Monoclinic Co2PtPdNi8 from first principles

Co2PtPdNi8 was modelled from Fe2PtPdNi8 (Pm; itself made from Ni3Fe by substitution) by replacing Fe by Co.

Method
We optimised the atoms and lattice with plane-wave PBE in VASP, keeping the symmetry. For comparison we relaxed it with the machine-learned potential PET-OMat-S.

Computing times, on virtual CPUs of a shared server
Method | k-points | One run
PBE (VASP) | 7×9×4 | 3.3 min on 12 CPUs
PET-OMat-S | n/a | under 1 s on 1 CPU
One run is the wall time to compute the 12-atom cell from scratch, at fixed geometry with those k-points, plus any analysis of its bands, orbitals and charges, which differs between methods.

The density of states is a broadened average over interpolated bands, and can be 20% or more from the value at the Fermi level itself. The spins were started parallel, and another order may lie lower.

Structure
data_Co2PtPdNi8
_symmetry_space_group_name_H-M 'Pm'
_symmetry_Int_Tables_number 6
_cell_length_a 5.117
_cell_length_b 3.589
_cell_length_c 8.072
_cell_angle_alpha 90
_cell_angle_beta 107.85
_cell_angle_gamma 90
loop_
_atom_site_label
_atom_site_fract_x
_atom_site_fract_y
_atom_site_fract_z
Co1 0.9992 0 0.9997
Co2 0.3515 0 0.675
Ni1 0.4953 0 0.9903
Ni2 0.6685 0.5 0.8343
Ni3 0.8311 0.5 0.1533
Ni4 0.8374 0 0.6812
Ni5 0.1704 0.5 0.8404
Ni6 0.1604 0 0.3248
Ni7 0.3153 0.5 0.1568
Ni8 0.5046 0.5 0.51
Pd1 0.015 0.5 0.5094
Pt1 0.6513 0 0.3248

Stability
At 0 K, PET-OMat-S finds no imaginary vibration in a supercell of 48 atoms.

Properties
Property | PBE | PET-OMat-S
Formation energy (eV/atom) | 0.005 | 0.004
Spin moment per atom (μB) | 0.79 | n/a
Volume per atom (Å³) | 11.76 | 11.67
Bulk modulus (GPa) | n/a | 194
Density of states within 0.4 eV of E_F (states/eV per atom) | 1.42 | n/a

It has no band gap in PBE, and the states at the Fermi level are mainly Ni d and Co d.